Relaxed structures from a DFT study of Mo on Ga's site in GaN (P63mc)

They can include metastable forms, forms that only their symmetry keeps from distorting, and reference structures, such as a clean host or a free molecule. Many lattices were held, and may come from another functional.

A supercell with the defect (35 Ga, 1 Mo and 36 N atoms, charge +1, net moment 2 μB), relaxed in r2SCAN:
72
Lattice="9.567 0 0 4.7835 8.2853 0 0 0 10.3854" pbc="T T T"
Ga 3.227 1.851 0.014
Ga 6.34 1.851 0.014
Ga 4.783 4.602 0.001
Ga 7.944 4.63 0.014
Ga 11.189 4.63 0.014
Ga 6.387 7.326 0.014
Ga 12.745 7.326 0.014
Ga 9.566 7.364 0.005
N 3.19 1.841 1.96
N 6.377 1.841 1.96
N 9.567 1.84 1.953
N 4.783 4.602 1.953
N 7.971 4.603 1.96
N 11.162 4.603 1.96
N 6.378 7.363 1.96
N 9.567 7.364 1.955
N 12.755 7.363 1.96
Ga 1.612 0.91 2.614
Ga 4.783 0.915 2.604
Ga 7.955 0.91 2.614
Ga 3.193 3.684 2.603
Ga 6.374 3.684 2.603
Ga 9.566 3.701 2.614
Ga 4.783 6.439 2.603
Ga 7.976 6.446 2.604
Ga 11.157 6.446 2.604
N 1.592 0.921 4.563
N 4.783 0.918 4.553
N 7.974 0.921 4.563
N 3.19 3.683 4.553
N 6.376 3.683 4.553
N 9.567 3.679 4.563
N 4.783 6.442 4.553
N 7.973 6.444 4.553
N 11.16 6.444 4.553
Ga 3.194 1.845 5.187
Ga 6.372 1.845 5.187
Ga 9.567 1.841 5.2
Ga 4.783 4.602 5.194
Ga 7.965 4.605 5.187
Ga 11.168 4.605 5.188
Ga 6.377 7.357 5.188
Ga 9.566 7.364 5.193
Ga 12.756 7.357 5.187
N 3.195 1.845 7.144
N 6.371 1.845 7.144
N 7.965 4.606 7.144
N 11.168 4.606 7.144
N 6.377 7.356 7.144
N 9.566 7.364 7.15
N 12.756 7.356 7.144
N 9.567 1.841 7.185
N 4.783 4.602 7.151
Ga 1.619 0.906 7.745
Ga 7.947 0.905 7.745
Ga 9.566 3.71 7.745
Ga 4.783 0.918 7.78
Ga 3.191 3.683 7.785
Ga 6.375 3.683 7.785
Ga 4.783 6.44 7.785
Ga 7.974 6.444 7.78
Ga 11.159 6.444 7.78
N 1.64 0.894 9.731
N 4.783 0.915 9.739
N 7.927 0.894 9.731
N 3.187 3.681 9.745
N 6.379 3.681 9.745
N 9.566 3.734 9.731
N 4.783 6.446 9.745
N 7.976 6.446 9.739
N 11.157 6.446 9.739
Mo 9.567 1.841 10.315

A supercell with the defect (95 Ga, 1 Mo and 96 N atoms, charge +1, net moment 2 μB), relaxed in r2SCAN:
192
Lattice="12.756 0 0 6.378 11.047 0 0 0 15.5782" pbc="T T T"
Ga 6.378 1.844 0.002
Ga 3.237 1.852 0.013
Ga 9.518 1.852 0.013
Ga 4.791 4.608 0.001
Ga 7.967 4.607 0.001
Ga 11.13 4.641 0.013
Ga 14.384 4.639 0.013
Ga 6.379 7.357 0.002
Ga 9.566 7.364 0.002
Ga 12.756 7.371 0.003
Ga 15.947 7.363 0.003
Ga 7.99 10.08 0.013
Ga 11.167 10.124 0.003
Ga 14.346 10.124 0.003
Ga 17.524 10.078 0.013
N 12.755 1.84 1.947
N 3.191 1.842 1.959
N 6.377 1.841 1.956
N 9.563 1.841 1.959
N 4.783 4.602 1.956
N 7.972 4.602 1.955
N 11.159 4.604 1.959
N 14.352 4.604 1.959
N 6.378 7.364 1.956
N 9.566 7.364 1.956
N 12.756 7.363 1.956
N 15.945 7.363 1.956
N 7.973 10.123 1.959
N 11.161 10.126 1.957
N 14.35 10.126 1.956
N 17.538 10.122 1.959
Ga 1.613 0.909 2.611
Ga 4.789 0.917 2.605
Ga 7.966 0.917 2.605
Ga 11.141 0.908 2.612
Ga 3.193 3.684 2.607
Ga 6.378 3.682 2.6
Ga 9.562 3.685 2.607
Ga 12.756 3.704 2.611
Ga 4.784 6.443 2.6
Ga 7.972 6.443 2.6
Ga 14.351 6.45 2.605
Ga 11.161 6.45 2.605
Ga 6.378 9.2 2.607
Ga 9.572 9.201 2.605
Ga 12.756 9.205 2.6
Ga 15.939 9.201 2.605
N 1.594 0.922 4.555
N 4.784 0.921 4.556
N 7.974 0.921 4.556
N 11.163 0.921 4.556
N 3.189 3.682 4.557
N 6.379 3.683 4.553
N 9.569 3.682 4.557
N 12.757 3.681 4.555
N 4.785 6.445 4.553
N 7.974 6.445 4.553
N 11.163 6.444 4.556
N 14.351 6.444 4.556
N 6.379 9.207 4.557
N 9.568 9.207 4.556
N 12.757 9.206 4.553
N 15.946 9.207 4.556
Ga 3.192 1.842 5.2
Ga 6.379 1.843 5.196
Ga 9.566 1.843 5.2
Ga 12.757 1.841 5.201
Ga 4.786 4.604 5.196
Ga 7.972 4.604 5.196
Ga 11.161 4.605 5.2
Ga 14.353 4.605 5.2
Ga 6.379 7.363 5.196
Ga 9.567 7.364 5.196
Ga 12.757 7.366 5.197
Ga 15.947 7.364 5.196
Ga 7.974 10.125 5.2
Ga 11.164 10.126 5.197
Ga 14.35 10.126 5.197
Ga 17.54 10.124 5.2
N 6.377 1.841 7.15
N 4.783 4.603 7.149
N 7.972 4.603 7.149
N 6.377 7.364 7.15
N 14.349 10.126 7.15
N 3.187 1.84 7.154
N 9.568 1.84 7.154
N 12.755 1.841 7.155
N 11.162 4.602 7.154
N 14.348 4.602 7.154
N 9.566 7.364 7.15
N 12.755 7.365 7.15
N 15.945 7.364 7.15
N 7.972 10.128 7.154
N 11.161 10.126 7.15
N 17.539 10.128 7.154
Ga 1.593 0.92 7.795
Ga 4.784 0.919 7.788
Ga 7.97 0.919 7.788
Ga 11.161 0.92 7.795
Ga 3.19 3.683 7.788
Ga 6.377 3.682 7.789
Ga 9.565 3.683 7.788
Ga 12.755 3.681 7.795
Ga 4.783 6.444 7.789
Ga 7.972 6.444 7.789
Ga 11.161 6.445 7.788
Ga 14.35 6.445 7.788
Ga 6.377 9.203 7.788
Ga 9.568 9.205 7.788
Ga 12.755 9.206 7.789
Ga 15.943 9.205 7.788
N 4.785 0.921 9.744
N 7.972 0.921 9.744
N 3.192 3.685 9.744
N 6.379 3.684 9.745
N 9.566 3.685 9.745
N 4.784 6.445 9.745
N 7.973 6.445 9.745
N 11.162 6.447 9.744
N 14.351 6.447 9.744
N 6.379 9.204 9.745
N 9.569 9.206 9.745
N 12.757 9.207 9.745
N 15.944 9.206 9.744
N 1.594 0.922 9.758
N 11.163 0.922 9.757
N 12.757 3.681 9.757
Ga 3.196 1.845 10.376
Ga 6.378 1.843 10.38
Ga 9.561 1.845 10.375
Ga 12.756 1.842 10.39
Ga 4.786 4.605 10.382
Ga 7.971 4.605 10.382
Ga 11.156 4.608 10.376
Ga 14.357 4.608 10.376
Ga 6.379 7.363 10.382
Ga 9.567 7.365 10.38
Ga 12.757 7.367 10.381
Ga 15.946 7.365 10.38
Ga 7.974 10.12 10.376
Ga 11.163 10.127 10.381
Ga 14.35 10.127 10.381
Ga 17.539 10.12 10.376
N 3.197 1.845 12.337
N 6.377 1.843 12.338
N 9.557 1.845 12.337
N 4.784 4.603 12.341
N 7.971 4.603 12.341
N 11.153 4.608 12.338
N 14.358 4.608 12.337
N 6.377 7.363 12.341
N 9.565 7.363 12.339
N 12.755 7.365 12.34
N 15.946 7.363 12.338
N 7.973 10.116 12.338
N 11.161 10.126 12.34
N 14.349 10.126 12.34
N 17.537 10.116 12.337
N 12.755 1.84 12.384
Ga 1.622 0.905 12.938
Ga 11.132 0.904 12.937
Ga 12.756 3.714 12.938
Ga 4.79 0.918 12.974
Ga 7.964 0.918 12.974
Ga 3.193 3.685 12.977
Ga 6.377 3.683 12.978
Ga 9.561 3.685 12.977
Ga 4.783 6.443 12.978
Ga 7.971 6.444 12.978
Ga 11.159 6.451 12.975
Ga 14.351 6.451 12.974
Ga 6.377 9.2 12.977
Ga 9.572 9.2 12.975
Ga 12.755 9.205 12.978
Ga 15.938 9.2 12.974
N 1.644 0.895 14.926
N 4.793 0.916 14.933
N 7.963 0.916 14.933
N 11.111 0.892 14.925
N 3.19 3.683 14.938
N 6.379 3.682 14.936
N 9.569 3.682 14.938
N 12.758 3.737 14.925
N 4.783 6.445 14.936
N 7.974 6.445 14.936
N 11.162 6.455 14.933
N 14.351 6.454 14.933
N 6.379 9.208 14.938
N 9.576 9.2 14.933
N 12.756 9.206 14.935
N 15.936 9.199 14.933
Mo 12.753 1.839 15.501

A supercell with the defect (35 Ga, 1 Mo and 36 N atoms, charge +1, net moment 2 μB), relaxed in HSE06 with r2SCAN's correction to the forces for the k-mesh:
72
Lattice="9.5511 0 0 4.7755 8.2715 0 0 0 10.3603" pbc="T T T"
Ga 3.224 1.851 0.015
Ga 6.332 1.851 0.015
Ga 4.778 4.597 0.002
Ga 7.933 4.625 0.015
Ga 11.173 4.625 0.015
Ga 6.379 7.317 0.015
Ga 12.727 7.317 0.015
Ga 9.553 7.355 0.005
N 9.548 1.835 1.944
N 3.182 1.836 1.957
N 6.364 1.836 1.956
N 4.773 4.593 1.95
N 7.956 4.594 1.956
N 11.141 4.593 1.956
N 6.365 7.349 1.956
N 12.732 7.349 1.956
N 9.548 7.35 1.952
Ga 1.607 0.907 2.606
Ga 4.773 0.912 2.598
Ga 7.94 0.907 2.606
Ga 3.185 3.677 2.597
Ga 6.361 3.677 2.597
Ga 9.549 3.694 2.606
Ga 4.773 6.427 2.597
Ga 7.961 6.434 2.598
Ga 11.136 6.434 2.598
N 4.778 0.92 4.544
N 3.188 3.679 4.543
N 6.368 3.679 4.543
N 4.778 6.434 4.543
N 7.963 6.436 4.544
N 11.144 6.436 4.544
N 1.593 0.923 4.552
N 7.964 0.923 4.552
N 9.554 3.676 4.552
Ga 3.192 1.845 5.175
Ga 6.364 1.845 5.175
Ga 9.554 1.84 5.185
Ga 4.778 4.597 5.182
Ga 7.955 4.6 5.175
Ga 11.152 4.6 5.175
Ga 6.369 7.348 5.175
Ga 12.738 7.348 5.175
Ga 9.553 7.355 5.181
N 3.187 1.839 7.129
N 6.359 1.839 7.129
N 4.773 4.593 7.136
N 7.95 4.596 7.129
N 11.147 4.596 7.129
N 6.364 7.343 7.129
N 9.548 7.35 7.134
N 12.732 7.343 7.129
N 9.549 1.836 7.168
Ga 1.614 0.903 7.725
Ga 7.932 0.903 7.725
Ga 9.549 3.702 7.725
Ga 4.773 0.915 7.762
Ga 3.184 3.676 7.766
Ga 6.363 3.676 7.766
Ga 4.773 6.429 7.766
Ga 7.958 6.432 7.762
Ga 11.139 6.432 7.762
N 1.635 0.898 9.71
N 4.778 0.917 9.718
N 7.922 0.898 9.71
N 3.184 3.677 9.724
N 6.372 3.677 9.724
N 9.553 3.725 9.711
N 4.778 6.438 9.724
N 7.966 6.438 9.718
N 11.141 6.438 9.718
Mo 9.554 1.84 10.288

A supercell with the defect (35 Ga, 1 Mo and 36 N atoms, charge +1, net moment 2 μB), relaxed in PBEsol with r2SCAN's correction to the forces for the k-mesh:
72
Lattice="9.5416 0 0 4.7708 8.2633 0 0 0 10.3637" pbc="T T T"
Ga 3.221 1.851 0.018
Ga 6.327 1.85 0.018
Ga 4.773 4.593 0.004
Ga 7.925 4.621 0.018
Ga 11.163 4.62 0.018
Ga 6.373 7.31 0.017
Ga 9.545 7.348 0.007
Ga 12.716 7.309 0.018
N 9.538 1.833 1.93
N 3.179 1.834 1.958
N 6.357 1.834 1.957
N 4.768 4.588 1.95
N 7.947 4.589 1.957
N 11.13 4.589 1.957
N 6.358 7.341 1.957
N 9.539 7.342 1.952
N 12.719 7.34 1.957
Ga 1.602 0.907 2.605
Ga 4.768 0.911 2.601
Ga 7.933 0.907 2.605
Ga 3.182 3.673 2.6
Ga 6.354 3.673 2.6
Ga 9.539 3.687 2.605
Ga 4.768 6.42 2.6
Ga 7.953 6.427 2.601
Ga 11.125 6.427 2.601
N 4.774 0.919 4.545
N 3.185 3.676 4.544
N 6.362 3.676 4.544
N 4.774 6.427 4.544
N 7.956 6.431 4.545
N 11.133 6.43 4.545
N 1.591 0.922 4.551
N 7.957 0.922 4.551
N 9.545 3.672 4.551
Ga 3.188 1.843 5.177
Ga 6.358 1.843 5.178
Ga 9.544 1.839 5.189
Ga 4.773 4.593 5.186
Ga 7.948 4.596 5.177
Ga 11.141 4.596 5.178
Ga 6.363 7.341 5.178
Ga 9.544 7.348 5.185
Ga 12.726 7.341 5.177
N 3.184 1.838 7.13
N 6.352 1.838 7.13
N 4.768 4.588 7.137
N 7.941 4.591 7.13
N 11.136 4.591 7.13
N 6.358 7.335 7.13
N 9.539 7.342 7.136
N 12.72 7.334 7.13
N 9.539 1.833 7.17
Ga 1.612 0.902 7.73
Ga 7.924 0.901 7.731
Ga 9.539 3.698 7.73
Ga 4.768 0.914 7.766
Ga 3.18 3.672 7.77
Ga 6.356 3.672 7.771
Ga 4.768 6.422 7.77
Ga 7.95 6.426 7.765
Ga 11.128 6.425 7.766
N 1.634 0.898 9.713
N 4.774 0.916 9.719
N 7.914 0.897 9.713
N 3.182 3.674 9.725
N 6.366 3.674 9.726
N 9.545 3.722 9.713
N 4.774 6.432 9.726
N 7.959 6.433 9.719
N 11.131 6.432 9.719
Mo 9.544 1.839 10.28
